CuWMoAl (F-43m)

This crystal was built from TiWMoAl (F-43m; itself made from Ti2MoAl by substitution) by replacing Ti by Cu.

How was it computed?
The geometry is from PBE (VASP, 500 eV cutoff) under symmetry constraints. Values from the machine-learned potential SevenNet-l3i5 follow a separate relaxation.

Computing times, on virtual CPUs of a shared server
Method | k-points | One run
PBE (VASP) | 10×10×10 | not given
r2SCAN (GPAW) | 10×10×10 | 2.4 min on 2 CPUs
SevenNet-l3i5 | n/a | under 1 s on 1 CPU
One run is the wall time to compute the 4-atom cell from scratch, at fixed geometry with those k-points, plus any analysis of its bands, orbitals and charges, which differs between methods.

The plasma energy is the unscreened one, from the bands' slopes on the Fermi surface, which was sampled on a fine grid of its own, and not on the k-mesh. It is not the plasmon's energy, which is shifted by transitions between bands. Among metals that have been measured, Drude fits to optical data mostly come within 10% of such values for simple and noble metals. They are up to about 40% lower for transition metals and their compounds, and lower still for strongly correlated ones. Spin-orbit coupling can matter with W: in tests on metals with 5d elements, it lowered the plasma energy by 5% typically and 17% at most. The product ρλ of resistivity and mean free path follows from the Fermi surface alone, which was sampled on a fine grid of its own, and not on the k-mesh. It assumes one mean free path λ for all electrons, and gives neither ρ nor λ by itself. The smaller it is, the less resistivity a thin film's or wire's surfaces add. As a guide to real films it is rough: among metals that have been measured, fits to resistivity against thickness match it for some, and are larger for most, at times tenfold. Spin-orbit coupling can matter with W: in tests on W and Pt, it raised ρλ by 10 to 25%.

Where are the atoms?
The crystal is cubic (F-43m). Its primitive cell in extended XYZ format, in Å:
4
Lattice="0 3.0998 3.0998 3.0998 0 3.0998 3.0998 3.0998 0" pbc="T T T"
Al 3.1 3.1 3.1
Cu 1.55 1.55 1.55
Mo 0 0 0
W 4.65 4.65 4.65

What is known of its stability?
At 0 K, PBE finds no imaginary vibration at the zone centre, though SevenNet-l3i5 finds almost no stiffness against one strain. In PBE it is unstable against its elements.

What does the calculation predict?
Formation energy (eV/atom): PBE gives 0.166, SevenNet-l3i5 gives 0.129
Volume per atom (Å³): PBE gives 14.89, SevenNet-l3i5 gives 14.80
Drude plasma energy (mean over directions), in eV: PBE gives 5.27
Resistivity times mean free path, ρλ (mean over directions), in 10⁻¹⁶ Ω m²: PBE gives 9.8

It has no band gap in PBE, and the states at the Fermi level are mainly Mo d and W d.